Relaxed structures: WPt2S6

In a sheet of WPt2S6, every S atom was replaced by O, Se or Te. Each began in the structure of WPt2S6, and the atoms and the in-plane lattice relaxed within its symmetry.

A sheet of WPt2O6, unstable to distortion according to a learned potential, relaxed in PBEsol (Quantum ESPRESSO):
9
Lattice="-5.1251 0 0 2.5626 -4.4385 0 0 0 15.421" pbc="T T F"
O -1.615 -2.796 6.493
O 0.666 -1.48 6.493
O -1.615 -0.163 6.493
Pt 1.708 -2.959 7.71
W -0.854 -1.479 7.71
Pt -3.417 0 7.71
O -1.615 -2.796 8.928
O 0.666 -1.48 8.928
O -1.615 -0.163 8.928

A sheet of WPt2Se6, unstable to distortion according to a learned potential, relaxed in PBEsol (Quantum ESPRESSO):
9
Lattice="-6.0288 0 0 3.0144 -5.2211 0 0 0 16.1262" pbc="T T F"
Se -1.968 -3.409 6.497
Se 0.922 -1.74 6.497
Se -1.968 -0.072 6.497
Pt 2.01 -3.481 8.063
W -1.005 -1.74 8.063
Pt -4.019 0 8.063
Se -1.968 -3.409 9.629
Se 0.922 -1.74 9.629
Se -1.968 -0.072 9.629

A sheet of WPt2Te6, unstable to distortion according to a learned potential, relaxed in PBEsol (Quantum ESPRESSO):
9
Lattice="-6.5135 0 0 3.2567 -5.6409 0 0 0 16.4059" pbc="T T F"
Te -2.151 -3.725 6.564
Te 1.045 -1.88 6.564
Te -2.151 -0.035 6.564
Pt 2.171 -3.761 8.203
W -1.086 -1.88 8.203
Pt -4.342 0 8.203
Te -2.151 -3.725 9.842
Te 1.045 -1.88 9.842
Te -2.151 -0.035 9.842

A sheet of WPt2Se6, held on the lattice of WPt2S6, relaxed in PBEsol (Quantum ESPRESSO):
9
Lattice="-5.79 0 0 2.895 -5.0143 0 0 0 16.1025" pbc="T T F"
Se -1.885 -3.266 6.4
Se 0.876 -1.671 6.4
Se -1.885 -0.077 6.4
Pt 1.93 -3.343 8.051
W -0.965 -1.671 8.051
Pt -3.86 0 8.051
Se -1.885 -3.266 9.703
Se 0.876 -1.671 9.703
Se -1.885 -0.077 9.703
